Relaxed structures: NbReMo2Se8

Biaxial strain was applied to NbReMo2Se8 in the (010) plane. Positive strain is tensile. Indices refer to the conventional cell of the ordered crystal (Pmm2). The atoms and the rest of the lattice relaxed, so that the only stress is the imposed one.

NbReMo2Se8 (Pmm2), relaxed in r2SCAN+rVV10:
{"group": "Pmm2", "cell": {"a": 3.37, "b": 12.696, "c": 5.789}, "sites": [["Mo", "1a", 0, 0, 0.3368], ["Mo", "1d", 0.5, 0.5, 0.1728], ["Nb", "1c", 0.5, 0, 0.832], ["Re", "1b", 0, 0.5, 0.6591], ["Se", "2g", 0, 0.1322, 0.6647], ["Se", "2g", 0, 0.37, 0.334], ["Se", "2h", 0.5, 0.1296, 0.1725], ["Se", "2h", 0.5, 0.3748, 0.8284]]}

NbReMo2Se8 (Pmm2), -1.5% biaxial strain in the (010) plane, relaxed in r2SCAN+rVV10:
{"group": "Pmm2", "cell": {"a": 3.319, "b": 12.762, "c": 5.702}, "sites": [["Mo", "1a", 0, 0, 0.3365], ["Mo", "1d", 0.5, 0.5, 0.1762], ["Nb", "1c", 0.5, 0, 0.8316], ["Re", "1b", 0, 0.5, 0.6562], ["Se", "2g", 0, 0.1331, 0.6645], ["Se", "2g", 0, 0.3683, 0.3337], ["Se", "2h", 0.5, 0.1304, 0.1719], ["Se", "2h", 0.5, 0.3741, 0.8296]]}

NbReMo2Se8 (Pmm2), -1.5% biaxial strain in the (010) plane, relaxed in rVV10:
{"group": "Pmm2", "cell": {"a": 3.365, "b": 12.88, "c": 5.788}, "sites": [["Mo", "1a", 0, 0, 0.3367], ["Mo", "1d", 0.5, 0.5, 0.1774], ["Nb", "1c", 0.5, 0, 0.8315], ["Re", "1b", 0, 0.5, 0.6548], ["Se", "2g", 0, 0.1344, 0.6647], ["Se", "2g", 0, 0.3664, 0.3331], ["Se", "2h", 0.5, 0.1316, 0.1716], ["Se", "2h", 0.5, 0.3727, 0.8304]]}

NbReMo2Se8 (Pmm2), +1.5% biaxial strain in the (010) plane, relaxed in r2SCAN+rVV10:
{"group": "Pmm2", "cell": {"a": 3.42, "b": 12.652, "c": 5.876}, "sites": [["Mo", "1a", 0, 0, 0.3372], ["Mo", "1d", 0.5, 0.5, 0.1706], ["Nb", "1c", 0.5, 0, 0.832], ["Re", "1b", 0, 0.5, 0.6612], ["Se", "2g", 0, 0.1312, 0.6647], ["Se", "2g", 0, 0.3715, 0.3344], ["Se", "2h", 0.5, 0.1286, 0.1729], ["Se", "2h", 0.5, 0.3755, 0.8276]]}

NbReMo2Se8 (Pmm2), +1.5% biaxial strain in the (010) plane, relaxed in rVV10:
{"group": "Pmm2", "cell": {"a": 3.468, "b": 12.719, "c": 5.965}, "sites": [["Mo", "1a", 0, 0, 0.3374], ["Mo", "1d", 0.5, 0.5, 0.171], ["Nb", "1c", 0.5, 0, 0.8328], ["Re", "1b", 0, 0.5, 0.6597], ["Se", "2g", 0, 0.1327, 0.6653], ["Se", "2g", 0, 0.3695, 0.3335], ["Se", "2h", 0.5, 0.1303, 0.1729], ["Se", "2h", 0.5, 0.3737, 0.8278]]}

NbReMo2Se8 (Pmm2), +3% biaxial strain in the (010) plane, relaxed in r2SCAN+rVV10:
{"group": "Pmm2", "cell": {"a": 3.471, "b": 12.6, "c": 5.963}, "sites": [["Mo", "1a", 0, 0, 0.3378], ["Mo", "1d", 0.5, 0.5, 0.1694], ["Nb", "1c", 0.5, 0, 0.8322], ["Re", "1b", 0, 0.5, 0.6614], ["Se", "2g", 0, 0.1304, 0.665], ["Se", "2g", 0, 0.3726, 0.3343], ["Se", "2h", 0.5, 0.1278, 0.1737], ["Se", "2h", 0.5, 0.3764, 0.8266]]}

NbReMo2Se8 (Pmm2), +3% biaxial strain in the (010) plane, relaxed in rVV10:
{"group": "Pmm2", "cell": {"a": 3.519, "b": 12.658, "c": 6.053}, "sites": [["Mo", "1a", 0, 0, 0.3377], ["Mo", "1d", 0.5, 0.5, 0.1694], ["Nb", "1c", 0.5, 0, 0.8328], ["Re", "1b", 0, 0.5, 0.661], ["Se", "2g", 0, 0.132, 0.6654], ["Se", "2g", 0, 0.3706, 0.3337], ["Se", "2h", 0.5, 0.1295, 0.1734], ["Se", "2h", 0.5, 0.3743, 0.827]]}

NbReMo2Se8 (Pmm2), +3% biaxial strain in the (010) plane, other dimensions held, relaxed in r2SCAN+rVV10:
{"group": "Pmm2", "cell": {"a": 3.471, "b": 12.697, "c": 5.963}, "sites": [["Mo", "1a", 0, 0, 0.3378], ["Mo", "1d", 0.5, 0.5, 0.1697], ["Nb", "1c", 0.5, 0, 0.8319], ["Re", "1b", 0, 0.5, 0.6614], ["Se", "2g", 0, 0.1295, 0.6649], ["Se", "2g", 0, 0.3735, 0.3344], ["Se", "2h", 0.5, 0.1269, 0.1735], ["Se", "2h", 0.5, 0.3774, 0.8267]]}

NbReMo2Se8 (Pmm2), +3% biaxial strain in the (010) plane, other dimensions held, relaxed in rVV10:
{"group": "Pmm2", "cell": {"a": 3.519, "b": 12.79, "c": 6.053}, "sites": [["Mo", "1a", 0, 0, 0.3379], ["Mo", "1d", 0.5, 0.5, 0.1696], ["Nb", "1c", 0.5, 0, 0.8328], ["Re", "1b", 0, 0.5, 0.6605], ["Se", "2g", 0, 0.1308, 0.6655], ["Se", "2g", 0, 0.3718, 0.3336], ["Se", "2h", 0.5, 0.1284, 0.1735], ["Se", "2h", 0.5, 0.3756, 0.8269]]}
